Trigonal CuMnTe2 from first principles

This crystal was modelled from CuMnSe2 (P-1; itself made from CuO by substitution) by replacing Se by Te.

How was it computed?
Structure relaxed by PBE in the program VASP. Also run on that structure: LAK (VASP) and LDA (Quantum ESPRESSO). Relaxed separately: the machine-learned potential SevenNet-0.

Computing times, on virtual CPUs of a shared server
Method | k-points | One run
PBE (VASP) | 12×12×12 | not given
LDA (Quantum ESPRESSO) | 12×12×12 | 2.9 min on 8 CPUs
LAK (VASP) | 12×12×12 | not given
SevenNet-0 | n/a | under 1 s on 1 CPU
One run is the wall time to compute the 4-atom cell from scratch, at fixed geometry with those k-points, plus any analysis of its bands, orbitals and charges, which differs between methods.

The density of states is a broadened average over interpolated bands, and can be 20% or more from the value at the Fermi level itself. The formation energy's elemental references include antiferromagnetic fcc Mn. The Fermi velocity is from interpolated bands, which at times puts it 10 to 20% too low. Bulk CuMnTe2 was computed with parallel spins. At its relaxed geometry under PBE, the lower of two antiparallel starts ends within 15 meV per magnetic atom, so the true order is left open.

Where are the atoms?
data_CuMnTe2
_symmetry_space_group_name_H-M 'R-3m'
_symmetry_Int_Tables_number 166
_cell_length_a 3.958
_cell_length_b 3.958
_cell_length_c 19.607
_cell_angle_alpha 90
_cell_angle_beta 90
_cell_angle_gamma 120
loop_
_atom_site_label
_atom_site_fract_x
_atom_site_fract_y
_atom_site_fract_z
Mn1 0 0 0
Cu1 0 0 0.5
Te1 0 0 0.2487

What is known of its stability?
At 0 K, SevenNet-0 finds no imaginary vibration in a supercell of 32 atoms.

What does the calculation predict?
Formation energy (eV/atom): PBE gives −0.045, SevenNet-0 gives −0.062
Spin moment per atom (μB): PBE gives 1.01, LAK gives 1.01, LDA gives 1.00
Volume per atom (Å³): PBE gives 22.17, SevenNet-0 gives 21.80
Bulk modulus (GPa): SevenNet-0 gives 62
Density of states at E_F (states/eV per atom): PBE gives 0.32, LAK gives 0.27, LDA gives 0.42
Mean Fermi velocity (10⁵ m/s): PBE gives 7.2, LAK gives 8.1, LDA gives 5.9

It has no band gap in PBE, and the states at the Fermi level are mainly Te p and Mn d.